Relaxed structures: WCr2

One point defect at a time was put into WCr2: Cr vacancy; W vacancy; Cr-on-W antisite. The perfect cell has 24 atoms. Its lattice was held, and the atoms relaxed.

WCr2 (Fd-3m), relaxed in PBEsol (our DFT code):
{"group": "Fd-3m", "origin": 2, "cell": {"a": 6.733}, "sites": [["Cr", "16d", 0, 0, 0.5], ["W", "8a", 0.125, 0.125, 0.125]]}

A neutral Cr vacancy in WCr2 (Fd-3m), 24-atom cell, relaxed in PBEsol (our DFT code):
{"group": "R-3m", "cell": {"a": 9.521, "c": 11.661}, "sites": [["Cr", "9d", 0, 0.5, 0.5], ["Cr", "18f", 0, 0.249, 0], ["Cr", "18h", 0.0808, 0.1616, 0.6558], ["W", "6c", 0, 0, 0.1302], ["W", "18h", 0.0016, 0.5008, 0.8762]]}

A neutral Cr vacancy in WCr2 (Fd-3m), 24-atom cell, relaxed in optPBE-vdW (VASP):
{"group": "R-3m", "cell": {"a": 9.631, "c": 11.796}, "sites": [["Cr", "9d", 0, 0.5, 0.5], ["Cr", "18f", 0, 0.2487, 0], ["Cr", "18h", 0.0809, 0.1617, 0.6559], ["W", "6c", 0, 0, 0.1308], ["W", "18h", 0.0001, 0.5001, 0.8762]]}

A neutral Cr vacancy in WCr2 (Fd-3m), 24-atom cell, relaxed in r2SCAN (VASP):
{"group": "R-3m", "cell": {"a": 9.552, "c": 11.699}, "sites": [["Cr", "9d", 0, 0.5, 0.5], ["Cr", "18f", 0, 0.2487, 0], ["Cr", "18h", 0.0806, 0.1612, 0.6569], ["W", "6c", 0, 0, 0.1303], ["W", "18h", 0.0007, 0.5003, 0.1239]]}

A neutral W vacancy in WCr2 (Fd-3m), 24-atom cell, relaxed in PBEsol (our DFT code):
{"group": "P-43m", "cell": {"a": 6.733}, "sites": [["Cr", "4e", 0.3742, 0.3742, 0.6258], ["Cr", "12i", 0.1222, 0.1222, 0.6287], ["W", "3c", 0, 0.5, 0.5], ["W", "4e", 0.2456, 0.2456, 0.2456]]}

A neutral W vacancy in WCr2 (Fd-3m), 24-atom cell, relaxed in optPBE-vdW (VASP):
{"group": "P-43m", "cell": {"a": 6.81}, "sites": [["Cr", "4e", 0.3742, 0.3742, 0.6258], ["Cr", "12i", 0.122, 0.122, 0.629], ["W", "3c", 0, 0.5, 0.5], ["W", "4e", 0.2452, 0.2452, 0.2452]]}

A neutral W vacancy in WCr2 (Fd-3m), 24-atom cell, relaxed in r2SCAN (VASP):
{"group": "P-43m", "cell": {"a": 6.754}, "sites": [["Cr", "4e", 0.374, 0.374, 0.626], ["Cr", "12i", 0.1217, 0.1217, 0.6292], ["W", "3c", 0, 0.5, 0.5], ["W", "4e", 0.2448, 0.2448, 0.2448]]}

A neutral Cr-on-W antisite in WCr2 (Fd-3m), 24-atom cell, spin-polarized, relaxed in PBEsol (our DFT code):
{"group": "P-43m", "cell": {"a": 6.733}, "sites": [["Cr", "1a", 0, 0, 0], ["Cr", "4e", 0.3742, 0.3742, 0.6258], ["Cr", "12i", 0.1233, 0.1233, 0.627], ["W", "3c", 0, 0.5, 0.5], ["W", "4e", 0.2478, 0.2478, 0.2478]]}

A neutral Cr-on-W antisite in WCr2 (Fd-3m), 24-atom cell, spin-polarized, relaxed in optPBE-vdW (VASP):
{"group": "P-43m", "cell": {"a": 6.81}, "sites": [["Cr", "1a", 0, 0, 0], ["Cr", "4e", 0.3742, 0.3742, 0.6258], ["Cr", "12i", 0.1233, 0.1233, 0.627], ["W", "3c", 0, 0.5, 0.5], ["W", "4e", 0.2478, 0.2478, 0.2478]]}

A neutral Cr-on-W antisite in WCr2 (Fd-3m), 24-atom cell, spin-polarized, relaxed in r2SCAN (VASP) (doubtful):
{"group": "P-43m", "cell": {"a": 6.754}, "sites": [["Cr", "1a", 0, 0, 0], ["Cr", "4e", 0.3741, 0.3741, 0.6259], ["Cr", "12i", 0.1231, 0.1231, 0.6267], ["W", "3c", 0, 0.5, 0.5], ["W", "4e", 0.2476, 0.2476, 0.2476]]}
